Relaxed structures: CuSi4

In CuSi4, every Cu atom was replaced by Pd, Ag or Hg. Each began in the structure of CuSi4, and the atoms and the lattice relaxed within its symmetry.

CuSi4 (Ccce), relaxed in PBEsol:
{"group": "Ccce", "origin": 2, "cell": {"a": 5.415, "b": 9.719, "c": 5.419}, "sites": [["Cu", "4b", 0, 0.25, 0.75], ["Si", "16i", 0.1601, 0.1152, 0.0891]]}

HgSi4 (Fmmm), relaxed in PBEsol:
{"group": "Fmmm", "cell": {"a": 4.813, "b": 5.931, "c": 13.089}, "sites": [["Hg", "4a", 0, 0, 0], ["Si", "16m", 0, 0.1996, 0.3396]]}

HgSi4 (Ccce), held on the lattice of CuSi4, relaxed in PBEsol:
{"group": "Ccce", "origin": 2, "cell": {"a": 5.414, "b": 9.72, "c": 5.419}, "sites": [["Hg", "4b", 0, 0.25, 0.75], ["Si", "16i", 0.1288, 0.0955, 0.0856]]}
